Computed properties of Ca2HgSSe2 (Cmc21)

This crystal was built from Mg2ZnSSe2 (Cmc21) by replacing Mg by Be, then replacing Zn by Hg, then replacing Be by Ca.

Method
The geometry is from r2SCAN (our DFT code, 500 eV cutoff) under symmetry constraints. Single-point runs followed with the hybrid HSE06 (our DFT code). Values from PBEsol (our DFT code) follow a separate relaxation.

Computing times, on virtual CPUs of a shared AMD EPYC server
Method | k-points | One run
r2SCAN (our DFT code) | 4×4×4 | 1.8 min on 1 CPU
PBEsol (our DFT code) | 4×4×4 | 83 s on 1 CPU
TASK (VASP) | 4×4×4 | not given
HSE06 (our DFT code) | 2×2×2 | 64 s on 1 CPU
M05 (VASP) | 2×2×2 | not given
One run is the wall time to compute the 12-atom cell from scratch, at fixed geometry with those k-points, plus any analysis of its bands, orbitals and charges, which differs between methods.

The cell's proportions changed by 35% as it relaxed. Spin-orbit coupling is left out of the properties listed below, though the crystal holds Hg. The formation energy's elemental references include the S8 molecule.

Structure
data_Ca2HgSSe2
_symmetry_space_group_name_H-M 'Cmc21'
_symmetry_Int_Tables_number 36
_cell_length_a 14.45
_cell_length_b 8.244
_cell_length_c 5.979
_cell_angle_alpha 90
_cell_angle_beta 90
_cell_angle_gamma 90
loop_
_atom_site_label
_atom_site_fract_x
_atom_site_fract_y
_atom_site_fract_z
Ca1 0.341 0.3211 0.4397
S1 0 0.6463 0.4367
Hg1 0 0.3413 0.491
Se1 0.1595 0.1724 0.4374

Stability
At 0 K, r2SCAN finds no imaginary vibration at the zone centre.

Properties
Band gap (eV): r2SCAN gives 1.89, HSE06 gives 2.39, PBEsol gives 1.48
Formation energy (eV/atom): r2SCAN gives −1.500, PBEsol gives −1.306
Volume per atom (Å³): r2SCAN gives 29.68, PBEsol gives 28.78
Mean static permittivity: r2SCAN gives 11.9, PBEsol gives 12.1
Bulk modulus (GPa): PBEsol gives 43

In r2SCAN the gap is indirect; the valence edge is mainly S p and Se p. M05 typically makes a semiconductor's gap 0.8 eV too wide. The hybrid M05 in the program VASP disagrees on the band gap, giving 3.56 eV.